Relaxed structures: LuVO4

Films of LuVO4 with (001) faces were cut to different thicknesses. Each has the bulk's composition, and bare surfaces. Indices refer to the conventional cell of the ordered crystal (P2/c). The in-plane lattice was held at the bulk's, and all atoms relaxed.

LuVO4 (P2/c), relaxed in PBEsol:
{"group": "P2/c", "cell": {"a": 4.852, "b": 5.273, "c": 5.102, "beta": 96.95}, "sites": [["Lu", "2e", 0, 0.2483, 0.75], ["O", "4g", 0.2572, 0.0938, 0.109], ["O", "4g", 0.266, 0.4309, 0.4807], ["V", "2f", 0.5, 0.3039, 0.25]]}

The (001) surface of LuVO4 (P2/c), 5.1 Å film, relaxed in PBEsol:
12
Lattice="4.8511 0 0 0 5.2735 0 0 0 17.8768" pbc="T T F"
O 1.242 0.144 6.709
O 2.981 2.493 6.709
V 2.112 1.318 7.553
Lu 4.537 3.955 7.761
O 3.379 0.418 8.421
O 0.844 2.219 8.421
O 3.379 3.055 9.456
O 0.844 4.856 9.456
Lu 4.537 1.318 10.116
V 2.112 3.955 10.324
O 1.242 2.78 11.168
O 2.981 5.13 11.168

The (001) surface of LuVO4 (P2/c), 7.6 Å film, relaxed in PBEsol:
18
Lattice="4.8511 0 0 0 5.2735 0 0 0 20.4071" pbc="T T F"
O 1.093 0.192 6.674
O 2.816 2.507 6.674
V 1.955 1.35 7.555
Lu 4.38 3.986 7.673
O 3.244 0.432 8.4
O 0.666 2.267 8.4
O 3.091 3.038 9.308
O 0.819 4.935 9.308
Lu 4.38 1.35 10.204
V 1.955 3.986 10.204
O 0.819 3.038 11.099
O 3.091 4.935 11.099
O 0.666 0.432 12.007
O 3.244 2.267 12.007
Lu 4.38 3.986 12.734
V 1.955 1.35 12.852
O 2.816 0.192 13.733
O 1.093 2.507 13.733

The (001) surface of LuVO4 (P2/c), 10.1 Å film, relaxed in PBEsol:
24
Lattice="4.8511 0 0 0 5.2735 0 0 0 22.9373" pbc="T T F"
O 0.946 0.157 6.624
O 2.652 2.481 6.624
V 1.799 1.319 7.505
Lu 4.224 3.955 7.632
O 3.104 0.413 8.342
O 0.495 2.224 8.343
O 2.909 3.018 9.259
O 0.688 4.891 9.259
Lu 4.224 1.318 10.113
V 1.798 3.954 10.206
O 0.626 3.013 11.077
O 2.97 4.897 11.077
O 0.625 0.377 11.861
O 2.97 2.261 11.86
V 1.797 1.319 12.731
Lu 4.223 3.955 12.824
O 2.907 0.382 13.678
O 0.686 2.255 13.679
O 3.101 3.049 14.594
O 0.492 4.861 14.595
Lu 4.222 1.319 15.306
V 1.796 3.955 15.433
O 0.943 2.792 16.313
O 2.649 5.117 16.313
